Relaxed structures: HfZrNbN3

Films of HfZrNbN3 with (11-20) faces were cut to different thicknesses. Each has the bulk's composition, and bare surfaces. The in-plane lattice was held at the bulk's, and all atoms relaxed.

The (11-20) surface of HfZrNbN3 (P3m1), 4.8 Å film, relaxed in r2SCAN:
18
Lattice="7.7815 0 0 0 5.5322 0 0 0 16.1704" pbc="T T F"
Zr 1.242 1.032 6.512
Hf 3.87 2.778 6.511
N 5.205 0.919 6.616
N 7.717 2.799 6.552
N 2.672 4.552 6.56
Nb 6.534 4.549 6.761
N 0.058 0.066 8.085
Nb 6.465 1.728 8.085
N 2.637 1.856 8.085
N 5.104 3.594 8.085
Zr 1.291 3.763 8.085
Hf 3.89 5.522 8.085
Nb 6.534 4.549 9.409
N 5.205 0.919 9.554
N 7.717 2.799 9.619
N 2.672 4.552 9.61
Zr 1.242 1.032 9.659
Hf 3.87 2.778 9.659

The (11-20) surface of HfZrNbN3 (P3m1), 4.8 Å film, relaxed in PBEsol:
18
Lattice="7.7349 0 0 0 5.4913 0 0 0 16.1704" pbc="T T F"
Hf 3.866 2.741 6.543
N 2.636 4.537 6.547
N 5.189 0.894 6.594
Zr 1.257 0.995 6.553
N 7.663 2.783 6.556
Nb 6.462 4.541 6.762
N 0.028 0.051 8.085
N 2.62 1.844 8.085
Nb 6.445 1.77 8.085
N 5.089 3.58 8.085
Zr 1.285 3.721 8.085
Hf 3.868 5.474 8.085
Nb 6.462 4.541 9.408
N 5.189 0.894 9.576
Zr 1.257 0.995 9.618
Hf 3.866 2.741 9.627
N 7.663 2.783 9.614
N 2.636 4.537 9.624

The (11-20) surface of HfZrNbN3 (P3m1), 6.3 Å film, relaxed in r2SCAN:
24
Lattice="7.7815 0 0 0 5.5322 0 0 0 17.7556" pbc="T T F"
Zr 1.176 0.994 6.383
N 2.653 4.541 6.546
N 5.227 0.956 6.635
Hf 3.867 2.676 6.572
N 7.716 2.777 6.606
Nb 6.561 4.671 6.858
N 2.634 1.827 8.031
N 5.039 3.576 8.021
Zr 1.29 3.72 8.04
Hf 3.914 5.471 7.959
N 0.131 0.118 8.065
Nb 6.481 1.867 8.125
Nb 6.481 4.633 9.631
N 5.039 0.809 9.735
Zr 1.29 0.954 9.715
N 0.131 2.884 9.691
N 2.634 4.593 9.724
Hf 3.914 2.705 9.797
Nb 6.561 1.905 10.897
N 7.716 0.011 11.149
N 5.227 3.722 11.121
N 2.653 1.774 11.209
Hf 3.867 5.442 11.184
Zr 1.176 3.76 11.373

The (11-20) surface of HfZrNbN3 (P3m1), 6.3 Å film, relaxed in PBEsol:
24
Lattice="7.7349 0 0 0 5.4913 0 0 0 17.7556" pbc="T T F"
Zr 1.234 0.974 6.515
N 2.614 4.542 6.55
N 5.209 0.928 6.613
Hf 3.89 2.711 6.566
N 7.658 2.76 6.591
Nb 6.462 4.564 6.837
N 0.064 0.082 8.044
N 2.615 1.831 8.018
Zr 1.278 3.688 8.043
Hf 3.881 5.464 8.004
Nb 6.445 1.831 8.094
N 5.059 3.574 8.061
N 5.059 0.829 9.694
Zr 1.278 0.943 9.713
N 0.064 2.828 9.712
N 2.615 4.577 9.738
Nb 6.445 4.576 9.662
Hf 3.881 2.718 9.751
Nb 6.462 1.818 10.919
N 5.209 3.674 11.142
N 7.658 0.014 11.165
N 2.614 1.796 11.206
Zr 1.234 3.719 11.241
Hf 3.89 5.457 11.19

The (11-20) surface of HfZrNbN3 (P3m1), 7.9 Å film, relaxed in r2SCAN:
30
Lattice="7.7815 0 0 0 5.5322 0 0 0 19.3407" pbc="T T F"
N 7.773 2.72 6.409
Zr 1.213 0.977 6.536
Hf 3.923 2.839 6.517
N 2.653 4.572 6.579
N 5.172 1.019 6.676
Nb 6.614 4.331 6.711
Nb 6.471 1.886 7.92
Hf 3.915 0.013 7.966
N 2.645 1.852 8.028
Zr 1.259 3.721 7.982
N 7.738 0.081 8.072
N 5.097 3.687 8.123
Zr 1.242 0.947 9.67
N 5.192 0.916 9.67
N 7.746 2.697 9.67
Hf 3.882 2.762 9.67
N 2.622 4.64 9.67
Nb 6.544 4.563 9.67
N 5.097 3.687 11.217
N 7.738 0.081 11.268
N 2.645 1.852 11.312
Hf 3.915 0.013 11.375
Nb 6.471 1.886 11.421
Zr 1.259 3.721 11.359
Nb 6.614 4.331 12.629
N 5.172 1.019 12.665
Zr 1.213 0.977 12.804
Hf 3.923 2.839 12.823
N 2.653 4.572 12.762
N 7.773 2.72 12.932

The (11-20) surface of HfZrNbN3 (P3m1), 7.9 Å film, relaxed in PBEsol:
30
Lattice="7.7349 0 0 0 5.4913 0 0 0 19.3407" pbc="T T F"
N 7.693 2.753 6.432
Zr 1.206 0.994 6.571
N 5.166 0.974 6.65
Hf 3.89 2.778 6.564
N 2.625 4.535 6.574
Nb 6.536 4.389 6.757
Nb 6.453 1.852 7.947
N 2.627 1.836 8.036
Zr 1.262 3.691 8.001
Hf 3.886 5.484 7.975
N 7.7 0.055 8.084
N 5.103 3.639 8.113
Zr 1.247 0.936 9.67
N 5.183 0.886 9.67
Hf 3.872 2.732 9.67
N 7.678 2.704 9.67
Nb 6.471 4.548 9.67
N 2.618 4.6 9.67
N 5.103 3.639 11.228
N 7.7 0.055 11.257
N 2.627 1.836 11.304
Zr 1.262 3.691 11.34
Nb 6.453 1.852 11.394
Hf 3.886 5.484 11.366
Nb 6.536 4.389 12.583
N 5.166 0.974 12.691
Zr 1.206 0.994 12.769
Hf 3.89 2.778 12.777
N 2.625 4.535 12.767
N 7.693 2.753 12.909

The (11-20) surface of HfZrNbN3 (P3m1), 9.5 Å film, relaxed in r2SCAN:
36
Lattice="7.7815 0 0 0 5.5322 0 0 0 20.9259" pbc="T T F"
Zr 1.262 1.042 6.49
Hf 3.852 2.787 6.495
N 7.757 2.772 6.477
N 2.642 4.575 6.566
N 5.204 0.983 6.652
Nb 6.561 4.436 6.806
Nb 6.46 1.898 7.913
N 0.004 0.096 7.999
N 2.653 1.846 8.043
Zr 1.279 3.736 8.007
Hf 3.926 5.513 7.95
N 5.062 3.635 8.063
Zr 1.235 0.934 9.612
Nb 6.521 4.549 9.609
N 5.192 0.913 9.675
Hf 3.926 2.734 9.653
N 7.75 2.727 9.702
N 2.639 4.615 9.682
N 2.639 1.849 11.244
N 7.75 5.493 11.224
Nb 6.521 1.783 11.317
Zr 1.235 3.7 11.313
N 5.192 3.679 11.251
Hf 3.926 5.5 11.272
N 5.062 0.869 12.863
Zr 1.279 0.97 12.919
N 0.004 2.862 12.927
N 2.653 4.612 12.883
Hf 3.926 2.747 12.976
Nb 6.46 4.664 13.012
Nb 6.561 1.67 14.12
N 5.204 3.749 14.273
Hf 3.852 0.021 14.431
N 7.757 0.006 14.449
N 2.642 1.809 14.36
Zr 1.262 3.808 14.436

The (11-20) surface of HfZrNbN3 (P3m1), 9.5 Å film, relaxed in PBEsol:
36
Lattice="7.7349 0 0 0 5.4913 0 0 0 20.9259" pbc="T T F"
N 7.682 2.772 6.51
N 5.195 0.941 6.637
Zr 1.252 1.012 6.552
Hf 3.852 2.745 6.559
N 2.62 4.547 6.563
Nb 6.488 4.474 6.829
N 0.004 0.075 8.027
N 2.629 1.832 8.049
Nb 6.437 1.864 7.964
Zr 1.275 3.701 8.027
Hf 3.895 5.464 7.989
N 5.066 3.598 8.062
Zr 1.244 0.933 9.625
Nb 6.463 4.536 9.616
N 5.182 0.907 9.685
Hf 3.895 2.718 9.655
N 7.683 2.72 9.711
N 2.619 4.581 9.684
N 2.619 1.836 11.242
N 5.182 3.653 11.241
N 7.683 5.465 11.215
Nb 6.463 1.791 11.31
Zr 1.244 3.678 11.301
Hf 3.895 5.464 11.271
N 5.066 0.853 12.864
Zr 1.275 0.955 12.899
Hf 3.895 2.719 12.937
N 0.004 2.82 12.899
N 2.629 4.578 12.877
Nb 6.437 4.61 12.961
Nb 6.488 1.729 14.097
N 5.195 3.687 14.289
Hf 3.852 0 14.367
N 7.682 0.026 14.416
N 2.62 1.801 14.363
Zr 1.252 3.758 14.374
